Relaxed structures from a DFT study of interstitial Ta in ZrO2 (Pca21)

They can include metastable forms and reference structures, such as a clean host or a free molecule. Learned potentials proposed many of the starting structures, and made any amorphous part.

A periodic cell (O64TaZr32, charge +5), relaxed in HSE06:
97
Lattice="10.5722 0 0 5.2861 -10.1442 0 5.2861 0 -10.1948" pbc="T T T"
Zr 18.678 -6.325 -10.182
Zr 13.405 -1.214 -10.169
O 19.735 -9.698 -8.988
O 14.559 -9.934 -8.891
O 17.338 -5.332 -8.893
O 12.025 -5.178 -8.933
O 9.339 -4.859 -8.937
O 14.665 -4.852 -8.94
O 11.855 -0.272 -8.932
O 6.347 -0.034 -8.785
O 16.471 -7.874 -8.536
O 11.403 -7.723 -8.473
O 13.941 -7.19 -8.459
O 6.094 -2.992 -8.524
O 8.614 -2.221 -8.459
O 11.292 -2.878 -8.389
O 14.069 -2.163 -8.364
O 8.769 -7.381 -8.234
Zr 17.872 -8.969 -7.658
Zr 15.682 -6.172 -7.679
Zr 10.467 -5.973 -7.674
Zr 7.787 -3.932 -7.681
Ta 10.165 -8.895 -7.584
Zr 13.068 -3.821 -7.646
Zr 10.297 -1.244 -7.639
Zr 13.29 -8.75 -7.414
Zr 5.331 -1.618 -7.404
O 8.873 -10.016 -6.516
O 11.375 -9.915 -6.409
O 6.501 -5.165 -6.351
O 11.799 -5.188 -6.352
O 9.132 -4.976 -6.357
O 14.448 -4.905 -6.357
O 14.238 -10.115 -6.283
O 11.538 -0.097 -6.341
O 9.96 -7.514 -6.13
O 14.969 -7.489 -6.125
O 6.952 -2.564 -6.15
O 17.629 -7.856 -5.889
O 12.43 -2.806 -5.891
O 9.727 -2.347 -5.885
O 12.477 -7.857 -5.711
O 4.465 -2.275 -5.74
Zr 8.07 -6.291 -5.12
Zr 13.425 -6.229 -5.058
Zr 13.315 -1.213 -5.076
Zr 15.933 -8.903 -4.969
Zr 5.45 -3.936 -5.036
Zr 10.757 -3.88 -5.045
Zr 8.11 -1.305 -4.952
Zr 10.741 -8.736 -4.632
O 9.416 -10.08 -3.835
O 14.719 -10.079 -3.755
O 6.788 -5.28 -3.826
O 12.065 -5.266 -3.798
O 9.375 -4.96 -3.817
O 14.724 -4.945 -3.789
O 12.059 -0.16 -3.814
O 6.785 -0.094 -3.832
O 8.994 -7.514 -3.633
O 14.155 -7.415 -3.438
O 6.162 -2.826 -3.404
O 6.173 -7.905 -3.31
O 11.365 -2.899 -3.32
O 3.418 -2.258 -3.294
O 8.759 -2.308 -3.312
O 11.514 -7.858 -3.049
Zr 7.87 -8.992 -2.606
Zr 5.176 -1.247 -2.551
Zr 13.198 -8.986 -2.474
Zr 5.175 -6.283 -2.505
Zr 10.45 -6.194 -2.495
Zr 7.81 -3.929 -2.523
Zr 13.123 -3.899 -2.511
Zr 10.494 -1.278 -2.517
O 9.203 -9.992 -1.296
O 6.533 -5.235 -1.271
O 3.887 -4.951 -1.256
O 9.178 -4.92 -1.28
O 1.343 -0.236 -1.298
O 6.572 -0.215 -1.297
O 14.547 -10.038 -1.249
O 11.839 -5.298 -1.246
O 7.222 -7.924 -0.862
O 4.555 -7.333 -0.795
O 9.8 -7.316 -0.845
O 1.926 -2.866 -0.784
O 7.209 -2.851 -0.76
O 9.843 -2.256 -0.767
O 4.545 -2.21 -0.773
O 12.559 -8.02 -0.656
Zr 5.564 -9.002 -0.238
Zr 10.705 -9.005 -0.09
Zr 10.767 -3.919 -0.061
Zr 8.109 -6.257 -0.013
Zr 5.479 -3.861 -0.021
Zr 2.85 -1.21 -0.011

A periodic cell (O64TaZr32, charge +4, net moment 1 μB), relaxed in HSE06:
97
Lattice="10.5722 0 0 5.2861 -10.1442 0 5.2861 0 -10.1948" pbc="T T T"
Zr 10.738 -3.841 -10.185
Zr 10.693 -8.929 -10.137
Zr 13.503 -1.269 -10.13
Zr 16.697 -8.926 -9.989
Ta 14.015 -8.821 -10.033
Zr 8.01 -1.542 -9.989
O 12.595 -9.894 -9.086
O 15.141 -10.143 -9.026
O 12.013 -5.19 -8.881
O 17.304 -5.161 -8.878
O 14.667 -4.979 -8.916
O 9.391 -4.896 -8.887
O 15.093 -0.075 -8.903
O 12.529 -0.01 -8.793
O 6.3 -2.578 -8.694
O 13.935 -7.45 -8.596
O 8.726 -7.361 -8.551
O 11.431 -2.762 -8.498
O 14.117 -2.395 -8.434
O 11.337 -7.876 -8.316
O 16.733 -7.828 -8.258
O 8.803 -2.324 -8.342
Zr 10.365 -6.281 -7.627
Zr 15.694 -6.24 -7.612
Zr 7.779 -3.928 -7.581
Zr 13.032 -3.881 -7.589
Zr 5.153 -1.366 -7.487
Zr 10.515 -1.273 -7.53
Zr 18.496 -8.76 -7.319
Zr 12.998 -8.717 -7.19
O 14.35 -10.067 -6.392
O 6.432 -0.078 -6.399
O 9.088 -10.116 -6.289
O 6.42 -5.251 -6.33
O 11.711 -5.253 -6.333
O 9.064 -4.96 -6.314
O 14.39 -4.952 -6.348
O 11.72 -0.101 -6.339
O 14.761 -7.491 -6.115
O 9.538 -7.503 -6.044
O 6.997 -2.775 -5.999
O 12.34 -2.822 -5.941
O 9.733 -2.287 -5.856
O 4.406 -2.34 -5.839
O 17.573 -7.869 -5.71
O 12.204 -7.819 -5.634
Zr 15.875 -8.981 -5.12
Zr 8.016 -1.237 -5.101
Zr 10.571 -9.011 -5.004
Zr 8.034 -6.249 -4.988
Zr 13.323 -6.198 -5.019
Zr 5.386 -3.913 -5.03
Zr 10.651 -3.91 -5.048
Zr 13.277 -1.27 -5.048
O 11.866 -0.221 -3.868
O 9.234 -10.009 -3.755
O 14.546 -9.987 -3.831
O 11.937 -5.28 -3.781
O 6.673 -5.224 -3.78
O 9.332 -4.958 -3.784
O 14.59 -4.924 -3.811
O 6.609 -0.222 -3.845
O 13.942 -7.32 -3.372
O 11.28 -2.849 -3.363
O 8.614 -2.239 -3.375
O 5.925 -7.933 -3.334
O 8.636 -7.34 -3.313
O 5.974 -2.847 -3.297
O 3.349 -2.26 -3.327
O 11.208 -8.006 -3.238
Zr 7.589 -9.011 -2.709
Zr 13.028 -9.01 -2.606
Zr 12.998 -3.905 -2.58
Zr 5.075 -6.273 -2.52
Zr 10.403 -6.323 -2.505
Zr 7.741 -3.838 -2.541
Zr 5.07 -1.21 -2.495
Zr 10.362 -1.176 -2.541
O 8.847 -10.082 -1.284
O 6.475 -5.212 -1.258
O 3.837 -4.864 -1.278
O 9.14 -4.88 -1.279
O 1.03 -0.046 -1.317
O 14.337 -9.97 -1.227
O 11.738 -5.261 -1.238
O 6.489 -0.204 -1.243
O 12.641 -7.793 -0.915
O 12.407 -2.896 -0.89
O 7.271 -7.836 -0.806
O 7.199 -2.866 -0.763
O 9.831 -2.271 -0.845
O 9.865 -7.383 -0.684
O 4.629 -7.226 -0.748
O 4.477 -2.236 -0.746
Zr 13.431 -6.164 -0.001
Zr 8.015 -5.988 -0.032
Zr 10.73 -3.89 -0.017

A periodic cell (O64TaZr32, charge +3, net moment 2 μB), relaxed in HSE06:
97
Lattice="10.5722 0 0 5.2861 -10.1442 0 5.2861 0 -10.1948" pbc="T T T"
Zr 10.67 -8.941 -10.168
Zr 10.742 -3.857 -10.191
Zr 13.468 -1.243 -10.177
Zr 16.524 -8.946 -10.103
Zr 8.098 -1.422 -10.124
Ta 13.875 -8.719 -9.878
O 12.42 -10.013 -9.059
O 15.03 -10.121 -9.016
O 20.193 -10.074 -8.855
O 12.016 -5.193 -8.9
O 17.309 -5.189 -8.901
O 9.385 -4.878 -8.905
O 14.666 -4.883 -8.928
O 12.353 -0.06 -8.866
O 8.693 -7.298 -8.468
O 13.914 -7.304 -8.47
O 6.141 -2.709 -8.541
O 11.35 -2.806 -8.449
O 8.714 -2.261 -8.388
O 13.993 -2.274 -8.386
O 11.285 -7.895 -8.327
O 16.689 -7.869 -8.341
Zr 10.382 -6.251 -7.626
Zr 15.715 -6.235 -7.644
Zr 7.774 -3.898 -7.612
Zr 13.033 -3.868 -7.598
Zr 10.473 -1.246 -7.562
Zr 18.46 -8.871 -7.483
Zr 5.092 -1.311 -7.526
Zr 12.9 -8.846 -7.293
O 14.357 -10.016 -6.377
O 6.459 -5.253 -6.359
O 14.416 -4.905 -6.372
O 6.396 -0.127 -6.357
O 11.733 -0.137 -6.361
O 9.084 -10.04 -6.278
O 11.75 -5.247 -6.348
O 9.093 -4.917 -6.34
O 15 -7.351 -5.975
O 9.72 -7.361 -5.916
O 7.105 -2.824 -5.908
O 12.405 -2.848 -5.882
O 7.137 -7.923 -5.773
O 4.472 -2.28 -5.827
O 9.784 -2.252 -5.848
O 12.336 -7.871 -5.624
Zr 15.946 -8.953 -5.126
Zr 13.37 -6.209 -5.063
Zr 5.424 -3.913 -5.071
Zr 10.682 -3.909 -5.064
Zr 8.052 -1.217 -5.083
Zr 13.309 -1.239 -5.056
Zr 10.609 -8.958 -4.994
Zr 8.065 -6.259 -5.047
O 11.933 -0.202 -3.854
O 9.284 -9.994 -3.758
O 14.61 -9.968 -3.825
O 11.967 -5.276 -3.803
O 6.692 -5.227 -3.811
O 9.344 -4.937 -3.805
O 14.618 -4.904 -3.823
O 6.666 -0.191 -3.832
O 5.98 -7.928 -3.33
O 8.653 -7.312 -3.296
O 13.96 -7.286 -3.335
O 11.287 -2.861 -3.325
O 5.998 -2.841 -3.307
O 3.356 -2.231 -3.299
O 8.639 -2.206 -3.328
O 11.235 -7.994 -3.196
Zr 7.67 -8.997 -2.675
Zr 13.076 -8.981 -2.611
Zr 13.027 -3.91 -2.584
Zr 7.75 -3.843 -2.579
Zr 5.106 -6.266 -2.54
Zr 10.408 -6.293 -2.519
Zr 5.11 -1.196 -2.53
Zr 10.406 -1.17 -2.547
O 11.772 -5.266 -1.254
O 6.505 -5.209 -1.279
O 3.862 -4.866 -1.281
O 9.182 -4.821 -1.305
O 6.555 -0.233 -1.268
O 1.111 -0.076 -1.309
O 8.97 -9.984 -1.247
O 14.397 -9.942 -1.238
O 12.628 -7.839 -0.863
O 7.216 -7.821 -0.772
O 12.47 -2.902 -0.835
O 4.563 -2.212 -0.77
O 9.879 -2.203 -0.78
O 4.622 -7.23 -0.745
O 7.241 -2.893 -0.741
O 9.808 -7.304 -0.64
Zr 13.426 -6.182 0.001
Zr 8.068 -5.936 -0.044
Zr 10.762 -3.871 -0.021

A periodic cell (O64TaZr32, charge +2, net moment 1 μB), relaxed in HSE06:
97
Lattice="10.5722 0 0 5.2861 -10.1442 0 5.2861 0 -10.1948" pbc="T T T"
Zr 16.211 -8.992 -10.175
Zr 13.31 -6.08 -10.189
Zr 16.026 -3.879 -10.178
Zr 13.394 -1.245 -10.151
Zr 10.498 -8.883 -10.133
Zr 10.711 -3.861 -10.149
Zr 8.117 -1.349 -10.093
Ta 13.325 -8.793 -10.013
O 14.737 -9.987 -8.896
O 12.005 -5.182 -8.88
O 17.3 -5.228 -8.891
O 9.37 -4.948 -8.901
O 14.661 -4.903 -8.897
O 12.095 -0.149 -8.884
O 19.995 -10.032 -8.845
O 6.895 -0.056 -8.82
O 11.46 -7.825 -8.586
O 8.776 -7.412 -8.546
O 13.95 -7.381 -8.512
O 16.674 -7.89 -8.441
O 6.098 -2.792 -8.448
O 11.345 -2.825 -8.386
O 8.735 -2.303 -8.382
O 13.988 -2.242 -8.361
Zr 10.431 -6.28 -7.654
Zr 15.688 -6.295 -7.663
Zr 18.383 -8.95 -7.588
Zr 7.769 -3.923 -7.609
Zr 13.064 -3.868 -7.592
Zr 5.162 -1.212 -7.579
Zr 10.431 -1.224 -7.593
Zr 13.102 -8.915 -7.295
O 6.452 -5.282 -6.359
O 9.117 -4.946 -6.363
O 14.401 -10.1 -6.286
O 9.104 -10.019 -6.311
O 11.76 -5.26 -6.349
O 14.427 -4.951 -6.349
O 11.763 -0.198 -6.34
O 6.449 -0.136 -6.281
O 14.945 -7.47 -6.042
O 9.766 -7.366 -5.977
O 17.71 -7.929 -5.892
O 7.188 -2.885 -5.854
O 12.343 -7.861 -5.754
O 12.491 -2.9 -5.813
O 4.556 -2.252 -5.849
O 9.838 -2.272 -5.827
Zr 15.982 -8.996 -5.117
Zr 8.072 -6.274 -5.109
Zr 13.371 -6.23 -5.051
Zr 5.44 -3.915 -5.075
Zr 10.716 -3.916 -5.066
Zr 13.37 -1.242 -5.066
Zr 10.643 -8.951 -5.019
Zr 8.072 -1.271 -5
O 9.335 -10.019 -3.771
O 14.663 -9.996 -3.771
O 11.997 -5.275 -3.784
O 6.742 -5.243 -3.805
O 9.364 -4.94 -3.807
O 14.674 -4.938 -3.805
O 6.716 -0.174 -3.786
O 11.98 -0.215 -3.787
O 6.012 -7.899 -3.478
O 8.715 -7.345 -3.429
O 13.968 -7.319 -3.359
O 11.287 -2.867 -3.286
O 6.049 -2.826 -3.326
O 3.391 -2.259 -3.3
O 11.271 -7.959 -3.247
O 8.691 -2.214 -3.243
Zr 7.706 -8.928 -2.686
Zr 13.063 -8.969 -2.566
Zr 5.157 -6.29 -2.527
Zr 10.381 -6.29 -2.522
Zr 7.752 -3.881 -2.539
Zr 13.037 -3.9 -2.544
Zr 5.128 -1.209 -2.526
Zr 10.433 -1.192 -2.491
O 6.428 -5.128 -1.269
O 3.807 -4.891 -1.255
O 9.144 -4.891 -1.277
O 6.52 -0.226 -1.251
O 14.388 -9.985 -1.231
O 9.104 -9.946 -1.202
O 11.729 -5.281 -1.234
O 6.55 -10.099 -1.138
O 7.003 -7.609 -1.11
O 12.46 -7.901 -0.811
O 4.447 -7.28 -0.845
O 12.449 -2.873 -0.807
O 4.57 -2.225 -0.759
O 9.631 -7.434 -0.725
O 7.232 -2.876 -0.721
O 9.884 -2.185 -0.716
Zr 13.353 -6.229 -0.008

A periodic cell (O64TaZr32, charge +1), relaxed in HSE06:
97
Lattice="10.5722 0 0 5.2861 -10.1442 0 5.2861 0 -10.1948" pbc="T T T"
Zr 16.121 -9.003 -10.167
Zr 16.02 -3.878 -10.183
Zr 13.39 -1.219 -10.163
Zr 10.565 -8.89 -10.147
Zr 10.705 -3.869 -10.142
Zr 8.121 -1.368 -10.095
Ta 13.304 -8.807 -10.038
O 14.68 -10.016 -8.861
O 19.965 -10.008 -8.858
O 11.998 -5.198 -8.886
O 17.278 -5.241 -8.892
O 9.359 -4.947 -8.904
O 14.643 -4.888 -8.905
O 12.054 -0.174 -8.886
O 6.837 -0.099 -8.849
O 11.456 -7.846 -8.544
O 8.741 -7.377 -8.495
O 13.976 -7.367 -8.536
O 16.643 -7.912 -8.431
O 6.081 -2.812 -8.431
O 11.328 -2.847 -8.364
O 8.728 -2.318 -8.371
O 13.971 -2.226 -8.357
Zr 10.427 -6.281 -7.651
Zr 15.676 -6.294 -7.668
Zr 18.365 -8.962 -7.615
Zr 7.758 -3.935 -7.607
Zr 13.062 -3.868 -7.596
Zr 5.146 -1.201 -7.603
Zr 10.427 -1.225 -7.586
Zr 13.089 -8.971 -7.367
O 6.456 -5.277 -6.357
O 11.769 -5.258 -6.353
O 9.125 -4.938 -6.365
O 14.425 -4.942 -6.353
O 14.419 -10.084 -6.278
O 9.116 -10.005 -6.323
O 6.462 -0.157 -6.295
O 11.777 -0.202 -6.341
O 15.005 -7.423 -6.003
O 17.74 -7.935 -5.895
O 9.806 -7.341 -5.946
O 12.39 -7.884 -5.772
O 7.209 -2.893 -5.834
O 12.503 -2.893 -5.808
O 9.851 -2.262 -5.81
O 4.568 -2.243 -5.848
Zr 16.003 -8.991 -5.114
Zr 8.075 -6.272 -5.115
Zr 13.385 -6.249 -5.059
Zr 5.444 -3.912 -5.07
Zr 10.732 -3.915 -5.066
Zr 13.384 -1.225 -5.064
Zr 10.674 -8.949 -5.034
Zr 8.085 -1.258 -5
O 9.359 -10.008 -3.777
O 14.678 -9.99 -3.772
O 12.011 -5.269 -3.794
O 6.753 -5.238 -3.805
O 9.371 -4.923 -3.81
O 14.689 -4.945 -3.801
O 6.731 -0.166 -3.786
O 12 -0.203 -3.784
O 6.016 -7.899 -3.473
O 8.711 -7.324 -3.436
O 11.28 -7.947 -3.267
O 13.965 -7.317 -3.341
O 11.293 -2.866 -3.279
O 6.05 -2.821 -3.321
O 3.395 -2.257 -3.299
O 8.694 -2.2 -3.234
Zr 7.73 -8.905 -2.639
Zr 13.059 -8.96 -2.543
Zr 5.162 -6.315 -2.499
Zr 10.373 -6.29 -2.532
Zr 7.75 -3.866 -2.544
Zr 13.049 -3.908 -2.549
Zr 5.131 -1.195 -2.519
Zr 10.45 -1.177 -2.495
O 6.426 -5.109 -1.274
O 3.801 -4.902 -1.252
O 9.143 -4.87 -1.281
O 6.521 -0.22 -1.251
O 6.583 -10.122 -1.164
O 9.14 -9.998 -1.19
O 14.404 -9.986 -1.245
O 11.722 -5.282 -1.24
O 6.92 -7.576 -1.107
O 12.415 -7.904 -0.8
O 9.585 -7.422 -0.812
O 4.404 -7.289 -0.828
O 12.454 -2.894 -0.798
O 4.573 -2.245 -0.758
O 7.238 -2.869 -0.708
O 9.896 -2.17 -0.704
Zr 13.334 -6.246 -0.008
Zr 8.024 -6.08 -0.014

A periodic cell (O64TaZr32, charge +3), relaxed in HSE06:
97
Lattice="10.5722 0 0 5.2861 -10.1442 0 5.2861 0 -10.1948" pbc="T T T"
Zr 16.315 -8.971 -10.163
Zr 18.688 -6.207 -10.189
Zr 10.748 -3.823 -10.177
Zr 13.476 -1.198 -10.174
Zr 10.718 -8.884 -10.108
Ta 13.612 -8.857 -10.096
Zr 8.011 -1.503 -9.863
O 9.613 -0.045 -9.08
O 20.11 -10.017 -8.865
O 12.031 -5.202 -8.897
O 17.285 -5.177 -8.88
O 14.676 -4.955 -8.895
O 9.376 -4.872 -8.902
O 12.237 -0.111 -8.867
O 12.373 -10.022 -8.849
O 13.879 -7.521 -8.61
O 6.283 -2.581 -8.615
O 16.636 -7.901 -8.382
O 8.668 -7.272 -8.433
O 11.394 -2.816 -8.414
O 14.077 -2.287 -8.405
O 11.306 -7.858 -8.306
O 8.803 -2.337 -8.227
Zr 18.418 -8.894 -7.557
Zr 15.724 -6.27 -7.644
Zr 10.397 -6.227 -7.623
Zr 7.781 -3.952 -7.57
Zr 13.069 -3.873 -7.604
Zr 5.141 -1.205 -7.553
Zr 10.499 -1.212 -7.606
Zr 13.033 -8.739 -7.152
O 14.391 -10.055 -6.384
O 9.099 -10.017 -6.327
O 6.451 -5.271 -6.349
O 11.775 -5.248 -6.334
O 9.117 -4.903 -6.324
O 14.446 -4.926 -6.341
O 11.764 -0.156 -6.344
O 6.444 -0.077 -6.313
O 14.833 -7.476 -6.108
O 9.741 -7.335 -5.907
O 7.151 -2.852 -5.869
O 12.478 -2.882 -5.855
O 4.541 -2.247 -5.872
O 17.674 -7.907 -5.828
O 9.862 -2.209 -5.767
O 12.327 -7.84 -5.563
Zr 15.954 -8.981 -5.145
Zr 8.082 -6.256 -5.064
Zr 8.077 -1.225 -5.053
Zr 13.353 -1.245 -5.088
Zr 10.612 -8.935 -4.986
Zr 13.379 -6.161 -5.003
Zr 5.438 -3.887 -5.047
Zr 10.714 -3.881 -5.044
O 9.28 -10.021 -3.822
O 14.619 -9.957 -3.828
O 11.993 -5.253 -3.768
O 6.726 -5.221 -3.798
O 9.361 -4.919 -3.79
O 14.666 -4.914 -3.799
O 6.679 -0.179 -3.801
O 11.924 -0.222 -3.837
O 5.986 -7.912 -3.418
O 8.704 -7.326 -3.382
O 13.978 -7.275 -3.303
O 11.306 -2.856 -3.279
O 6.027 -2.823 -3.288
O 3.399 -2.245 -3.33
O 8.687 -2.171 -3.269
O 11.248 -7.98 -3.172
Zr 7.69 -8.964 -2.781
Zr 13.077 -8.972 -2.571
Zr 7.757 -3.83 -2.556
Zr 5.143 -6.268 -2.5
Zr 10.411 -6.279 -2.505
Zr 13.06 -3.877 -2.543
Zr 5.107 -1.172 -2.503
Zr 10.418 -1.169 -2.528
O 9.217 -9.746 -1.395
O 14.501 -9.931 -1.254
O 6.497 -5.145 -1.271
O 3.861 -4.878 -1.267
O 9.183 -4.807 -1.278
O 6.602 -0.24 -1.252
O 11.76 -5.281 -1.226
O 6.693 -10.143 -1.141
O 7.157 -7.674 -0.993
O 12.586 -7.891 -0.798
O 12.482 -2.928 -0.807
O 9.924 -2.168 -0.762
O 9.743 -7.315 -0.653
O 4.599 -7.217 -0.706
O 7.249 -2.852 -0.721
O 4.504 -2.175 -0.723
Zr 8.076 -5.998 -0.055
Zr 10.766 -3.87 -0.01

A periodic cell (O64TaZr32, charge +5), relaxed in HSE06:
97
Lattice="10.5722 0 0 5.2861 -10.1442 0 5.2861 0 -10.1948" pbc="T T T"
Zr 18.721 -6.134 -10.1
Zr 10.435 -8.885 -10.007
Ta 14.201 -8.888 -10.012
Zr 17.221 -8.887 -10.013
Zr 13.231 -6.051 -9.996
Zr 15.926 -3.877 -9.985
Zr 10.636 -3.754 -10.015
Zr 7.947 -1.568 -10.013
Zr 13.43 -1.491 -9.909
O 15.34 -10.106 -9.13
O 12.696 -9.929 -9.045
O 19.065 -7.953 -9.002
O 15.138 -0.378 -8.972
O 14.874 -5.247 -8.858
O 9.558 -5.164 -8.783
O 11.735 -2.56 -8.754
O 6.451 -2.518 -8.777
O 17.493 -5.082 -8.738
O 14.39 -2.776 -8.653
O 9.088 -2.581 -8.676
O 13.885 -7.567 -8.611
O 12.134 -5.095 -8.631
O 12.51 -0.16 -8.614
O 11.244 -7.787 -8.459
O 16.669 -7.802 -8.383
Zr 10.644 -1.267 -7.487
Zr 15.793 -6.338 -7.366
Zr 7.898 -3.822 -7.444
Zr 5.208 -1.406 -7.406
Zr 10.57 -6.268 -7.341
Zr 13.128 -3.781 -7.349
Zr 12.92 -8.779 -7.205
Zr 18.315 -8.768 -7.19
O 11.425 -10.014 -6.451
O 16.719 -9.963 -6.322
O 12.095 -2.394 -6.264
O 8.847 -0.044 -6.298
O 9.312 -7.597 -6.218
O 14.598 -7.627 -6.154
O 9.004 -5.055 -6.18
O 14.273 -5.108 -6.248
O 6.355 -5.019 -6.204
O 6.801 -2.504 -6.223
O 9.498 -2.518 -6.168
O 3.602 -0.059 -6.224
O 11.665 -4.972 -6.134
O 14.705 -2.587 -6.102
O 11.939 -7.502 -5.985
O 17.263 -7.545 -5.883
Zr 7.971 -1.351 -4.966
Zr 10.412 -8.91 -4.927
Zr 15.703 -8.852 -4.89
Zr 13.241 -6.287 -4.913
Zr 5.316 -3.809 -4.908
Zr 10.475 -3.817 -4.906
Zr 13.243 -1.342 -4.905
Zr 7.969 -6.279 -4.85
O 6.699 -0.061 -3.962
O 11.937 -0.113 -3.852
O 9.505 -5.121 -3.654
O 14.714 -5.043 -3.723
O 11.672 -2.644 -3.691
O 4.03 -0.013 -3.674
O 14.189 -7.577 -3.611
O 12.103 -5.216 -3.56
O 6.809 -5.106 -3.6
O 6.367 -2.59 -3.626
O 9.012 -2.576 -3.639
O 3.712 -2.53 -3.582
O 9.313 -0.032 -3.614
O 11.455 -7.784 -3.518
O 8.86 -7.605 -3.548
O 6.161 -7.732 -3.388
Zr 7.632 -8.993 -2.625
Zr 13.035 -9.002 -2.64
Zr 13.136 -3.84 -2.461
Zr 10.57 -1.36 -2.478
Zr 5.213 -6.209 -2.411
Zr 7.905 -3.797 -2.363
Zr 5.221 -1.296 -2.449
Zr 10.654 -6.353 -2.325
O 11.374 -9.956 -1.461
O 5.949 -9.97 -1.38
O 12.511 -7.462 -1.213
O 3.819 -4.858 -1.171
O 12.133 -2.517 -1.193
O 3.31 -0.063 -1.22
O 9.086 -5.053 -1.149
O 11.738 -5.06 -1.068
O 6.911 -2.532 -1.088
O 6.451 -5.104 -1.046
O 9.549 -2.471 -1.041
O 4.289 -2.392 -0.972
O 4.566 -7.258 -0.862
O 13.769 -9.822 -0.827
O 7.411 -7.839 -0.786
O 10.049 -7.67 -0.705

A periodic cell (O64TaZr32, charge +5), relaxed in DD-RSH-CAM:
97
Lattice="10.5722 0 0 5.2861 -10.1442 0 5.2861 0 -10.1948" pbc="T T T"
Zr 10.743 -3.844 -10.155
Zr 13.422 -6.28 -10.135
Zr 18.644 -6.345 -10.146
Zr 13.423 -1.204 -10.136
O 6.915 -0.076 -8.975
O 14.762 -10.021 -8.882
O 17.375 -5.278 -8.852
O 9.419 -5.024 -8.892
O 14.694 -4.876 -8.922
O 12.066 -0.13 -8.916
O 15.005 -0.001 -8.922
O 12.068 -5.191 -8.841
O 16.375 -7.741 -8.614
O 6.167 -2.896 -8.616
O 8.727 -2.385 -8.604
O 11.341 -2.816 -8.49
O 14.08 -2.269 -8.471
O 11.158 -7.888 -8.417
O 13.852 -7.246 -8.398
O 8.478 -7.651 -8.348
Zr 13.055 -8.944 -7.586
Zr 15.615 -6.126 -7.61
Zr 10.574 -6.002 -7.576
Zr 7.789 -3.923 -7.631
Zr 13.054 -3.776 -7.608
Zr 10.214 -1.346 -7.564
Ta 9.667 -8.851 -7.498
Zr 5.277 -1.563 -7.533
Zr 17.381 -8.911 -7.404
O 11.099 -9.866 -6.561
O 19.055 -9.99 -6.538
O 9.068 -5.065 -6.373
O 8.514 -0.229 -6.445
O 16.302 -10.067 -6.262
O 6.412 -5.104 -6.308
O 11.745 -5.089 -6.264
O 14.341 -4.898 -6.314
O 6.871 -2.567 -6.21
O 9.845 -7.474 -6.092
O 12.271 -2.609 -6.067
O 15.044 -7.364 -6
O 9.571 -2.506 -5.987
O 4.368 -2.294 -5.913
O 12.436 -7.83 -5.827
O 17.589 -7.768 -5.73
Zr 13.433 -6.288 -5.035
Zr 8.084 -6.24 -5.017
Zr 5.411 -3.852 -5.021
Zr 10.747 -3.795 -4.963
Zr 8.016 -1.425 -4.916
Zr 13.276 -1.337 -4.896
Zr 10.801 -8.716 -4.678
Zr 15.874 -8.688 -4.666
O 6.822 -0.03 -3.867
O 9.483 -10.101 -3.849
O 17.417 -10.123 -3.85
O 6.856 -5.158 -3.757
O 9.488 -5.004 -3.795
O 14.714 -10.139 -3.743
O 12.143 -5.149 -3.749
O 14.795 -4.997 -3.745
O 9.079 -7.522 -3.605
O 6.387 -2.642 -3.583
O 11.669 -2.605 -3.559
O 14.327 -7.538 -3.504
O 8.998 -2.467 -3.423
O 3.661 -2.404 -3.43
O 6.31 -7.767 -3.15
O 11.67 -7.743 -3.205
Zr 7.96 -8.944 -2.55
Zr 5.253 -1.239 -2.559
Zr 13.221 -9.001 -2.459
Zr 10.509 -6.227 -2.462
Zr 7.892 -3.887 -2.454
Zr 13.209 -3.904 -2.474
Zr 10.53 -1.263 -2.498
Zr 5.221 -6.229 -2.384
O 1.35 -0.194 -1.351
O 9.246 -10.032 -1.29
O 9.202 -4.958 -1.258
O 6.598 -0.195 -1.318
O 14.546 -10.023 -1.201
O 11.852 -5.273 -1.207
O 6.546 -5.199 -1.191
O 3.866 -4.986 -1.207
O 9.804 -7.379 -0.899
O 12.46 -2.803 -0.919
O 4.572 -2.312 -0.924
O 9.836 -2.311 -0.873
O 12.529 -7.971 -0.758
O 7.273 -7.93 -0.756
O 4.555 -7.371 -0.767
O 7.211 -2.796 -0.825
Zr 5.628 -9.023 -0.152
Zr 10.742 -9.024 -0.08
Zr 10.783 -3.911 -0.039
Zr 2.86 -1.201 -0.014
